Relaxed structures: Ba2Zn2GeSn

In Ba2Zn2GeSn, one Sn atom in 4 was replaced by Ga or Bi. All runs used one cell of 24 atoms, in which the atoms and the lattice relaxed.

Ba2Zn2GeSn (P-6m2), relaxed in PBEsol:
{"group": "P-6m2", "cell": {"a": 4.511, "c": 9.74}, "sites": [["Ba", "2i", "2/3", "1/3", 0.2395], ["Ge", "1c", "1/3", "2/3", 0], ["Sn", "1b", 0, 0, 0.5], ["Zn", "1a", 0, 0, 0], ["Zn", "1d", "1/3", "2/3", 0.5]]}

Ba2Zn2GeSn (P-6m2), relaxed in HSE06:
{"group": "P-6m2", "cell": {"a": 4.604, "c": 9.818}, "sites": [["Ba", "2i", "2/3", "1/3", 0.2422], ["Ge", "1c", "1/3", "2/3", 0], ["Sn", "1b", 0, 0, 0.5], ["Zn", "1a", 0, 0, 0], ["Zn", "1d", "1/3", "2/3", 0.5]]}

Ba2Zn2GeSn (P-6m2), relaxed in HSE12s:
{"group": "P-6m2", "cell": {"a": 4.613, "c": 9.83}, "sites": [["Ba", "2i", "2/3", "1/3", 0.2422], ["Ge", "1c", "1/3", "2/3", 0], ["Sn", "1b", 0, 0, 0.5], ["Zn", "1a", 0, 0, 0], ["Zn", "1d", "1/3", "2/3", 0.5]]}

Ga substituting for Sn in Ba2Zn2GeSn (P-6m2), 1 in 4, relaxed in r2SCAN:
{"group": "P-6m2", "cell": {"a": 9.056, "c": 9.928}, "sites": [["Ba", "2h", "1/3", "2/3", 0.2426], ["Ba", "6n", 0.3315, 0.1658, 0.2416], ["Ga", "1b", 0, 0, 0.5], ["Ge", "1e", "2/3", "1/3", 0], ["Ge", "3j", 0.1669, 0.3338, 0], ["Sn", "3k", 0.0021, 0.501, 0.5], ["Zn", "1a", 0, 0, 0], ["Zn", "1f", "2/3", "1/3", 0.5], ["Zn", "3j", 0, 0.5, 0], ["Zn", "3k", 0.1584, 0.3167, 0.5]]}

Ga substituting for Sn in Ba2Zn2GeSn (P-6m2), 1 in 4, relaxed in PBEsol:
{"group": "P-6m2", "cell": {"a": 8.962, "c": 9.748}, "sites": [["Ba", "2h", "1/3", "2/3", 0.242], ["Ba", "6n", 0.3318, 0.1659, 0.2414], ["Ga", "1b", 0, 0, 0.5], ["Ge", "1e", "2/3", "1/3", 0], ["Ge", "3j", 0.1668, 0.3336, 0], ["Sn", "3k", 0.0023, 0.5012, 0.5], ["Zn", "1a", 0, 0, 0], ["Zn", "1f", "2/3", "1/3", 0.5], ["Zn", "3j", 0.0001, 0.5, 0], ["Zn", "3k", 0.159, 0.3179, 0.5]]}

Ga substituting for Sn in Ba2Zn2GeSn (P-6m2), 1 in 4, relaxed in HSE06:
{"group": "P-6m2", "cell": {"a": 9.14, "c": 9.879}, "sites": [["Ba", "2h", "1/3", "2/3", 0.2434], ["Ba", "6n", 0.3316, 0.1658, 0.2416], ["Ga", "1b", 0, 0, 0.5], ["Ge", "1e", "2/3", "1/3", 0], ["Ge", "3j", 0.167, 0.334, 0], ["Sn", "3k", 0.0019, 0.5009, 0.5], ["Zn", "1a", 0, 0, 0], ["Zn", "1f", "2/3", "1/3", 0.5], ["Zn", "3j", 0.0003, 0.5001, 0], ["Zn", "3k", 0.1587, 0.3175, 0.5]]}

Ga substituting for Sn in Ba2Zn2GeSn (P-6m2), 1 in 4, relaxed in HSE12s:
{"group": "P-6m2", "cell": {"a": 9.161, "c": 9.891}, "sites": [["Ba", "2h", "1/3", "2/3", 0.2435], ["Ba", "6n", 0.3318, 0.1659, 0.2415], ["Ga", "1b", 0, 0, 0.5], ["Ge", "1e", "2/3", "1/3", 0], ["Ge", "3j", 0.167, 0.3341, 0], ["Sn", "3k", 0.0017, 0.5009, 0.5], ["Zn", "1a", 0, 0, 0], ["Zn", "1f", "2/3", "1/3", 0.5], ["Zn", "3j", 0.0004, 0.5002, 0], ["Zn", "3k", 0.1591, 0.3182, 0.5]]}

Bi substituting for Sn in Ba2Zn2GeSn (P-6m2), 1 in 4, relaxed in r2SCAN:
{"group": "P-6m2", "cell": {"a": 9.132, "c": 9.927}, "sites": [["Ba", "2h", "1/3", "2/3", 0.2376], ["Ba", "6n", 0.3351, 0.1675, 0.2389], ["Bi", "1b", 0, 0, 0.5], ["Ge", "1e", "2/3", "1/3", 0], ["Ge", "3j", 0.1662, 0.3324, 0], ["Sn", "3k", 0.5018, 0.0036, 0.5], ["Zn", "1a", 0, 0, 0], ["Zn", "1f", "2/3", "1/3", 0.5], ["Zn", "3j", 0.0001, 0.5, 0], ["Zn", "3k", 0.1737, 0.3474, 0.5]]}

Bi substituting for Sn in Ba2Zn2GeSn (P-6m2), 1 in 4, relaxed in PBEsol:
{"group": "P-6m2", "cell": {"a": 9.058, "c": 9.709}, "sites": [["Ba", "2h", "1/3", "2/3", 0.2375], ["Ba", "6n", 0.3351, 0.1676, 0.2387], ["Bi", "1b", 0, 0, 0.5], ["Ge", "1e", "2/3", "1/3", 0], ["Ge", "3j", 0.1662, 0.3324, 0], ["Sn", "3k", 0.5019, 0.0037, 0.5], ["Zn", "1a", 0, 0, 0], ["Zn", "1f", "2/3", "1/3", 0.5], ["Zn", "3j", 0.0001, 0.5, 0], ["Zn", "3k", 0.1733, 0.3466, 0.5]]}

Bi substituting for Sn in Ba2Zn2GeSn (P-6m2), 1 in 4, relaxed in HSE06:
{"group": "P-6m2", "cell": {"a": 9.202, "c": 9.88}, "sites": [["Ba", "2h", "1/3", "2/3", 0.238], ["Ba", "6n", 0.3352, 0.1676, 0.2394], ["Bi", "1b", 0, 0, 0.5], ["Ge", "1e", "2/3", "1/3", 0], ["Ge", "3j", 0.1662, 0.3324, 0], ["Sn", "3k", 0.5018, 0.0036, 0.5], ["Zn", "1a", 0, 0, 0], ["Zn", "1f", "2/3", "1/3", 0.5], ["Zn", "3j", 0.0002, 0.5001, 0], ["Zn", "3k", 0.1737, 0.3474, 0.5]]}

Bi substituting for Sn in Ba2Zn2GeSn (P-6m2), 1 in 4, relaxed in HSE12s:
{"group": "P-6m2", "cell": {"a": 9.219, "c": 9.891}, "sites": [["Ba", "2h", "1/3", "2/3", 0.238], ["Ba", "6n", 0.3352, 0.1676, 0.2394], ["Bi", "1b", 0, 0, 0.5], ["Ge", "1e", "2/3", "1/3", 0], ["Ge", "3j", 0.1662, 0.3324, 0], ["Sn", "3k", 0.5017, 0.0035, 0.5], ["Zn", "1a", 0, 0, 0], ["Zn", "1f", "2/3", "1/3", 0.5], ["Zn", "3j", 0.0001, 0.5001, 0], ["Zn", "3k", 0.1736, 0.3472, 0.5]]}
